Relaxed structures: MnAu4

Films of MnAu4 with (110) faces were cut to different thicknesses. Each has the bulk's composition, and bare surfaces. Indices refer to the conventional cell of the ordered crystal (I4/m). On the cubic axes of the simpler crystal in which Mn and Au aren't told apart, (110) is of the type {210}. The in-plane lattice was held at the bulk's, and all atoms relaxed.

MnAu4 (I4/m), spin-polarized, relaxed in PBEsol (Quantum ESPRESSO):
{"group": "I4/m", "cell": {"a": 6.437, "c": 3.947}, "sites": [["Au", "8h", 0.1015, 0.7047, 0.5], ["Mn", "2a", 0, 0, 0]]}

The (110) surface of MnAu4 (I4/m), 4.6 Å film, spin-polarized, relaxed in PBEsol (Quantum ESPRESSO):
5
Lattice="3.9469 0 0 -1.9735 4.5521 0 0 0 16.6132" pbc="T T F"
Au 0 0.731 6.69
Au 1.973 2.62 7.294
Mn 1.973 0 8.307
Au 0 1.932 9.319
Au 1.973 3.821 9.923

The (110) surface of MnAu4 (I4/m), 9.1 Å film, spin-polarized, relaxed in PBEsol (Quantum ESPRESSO):
10
Lattice="3.9469 0 0 -1.9735 4.5521 0 0 0 21.1652" pbc="T T F"
Au 0 0.764 6.633
Au 1.973 2.672 7.344
Mn 0 4.488 8.263
Au 0 1.839 9.213
Au 1.973 3.684 10.106
Au 1.973 0.868 11.059
Au 0 2.713 11.952
Mn 0 0.064 12.902
Au 1.973 1.88 13.821
Au 0 3.788 14.532

The (110) surface of MnAu4 (I4/m), 13.7 Å film, spin-polarized, relaxed in PBEsol (Quantum ESPRESSO):
15
Lattice="3.9469 0 0 -1.9735 4.5521 0 0 0 25.7172" pbc="T T F"
Au 0 0.773 6.644
Au 1.973 2.678 7.338
Mn 0 4.487 8.27
Au 0 1.839 9.224
Au 1.973 3.676 10.092
Au 1.973 0.874 11.047
Au 0 2.748 11.981
Mn 0 0 12.859
Au 1.973 1.804 13.736
Au 0 3.678 14.671
Au 0 0.876 15.625
Au 1.973 2.713 16.493
Mn 1.973 0.065 17.447
Au 0 1.874 18.38
Au 1.973 3.779 19.074
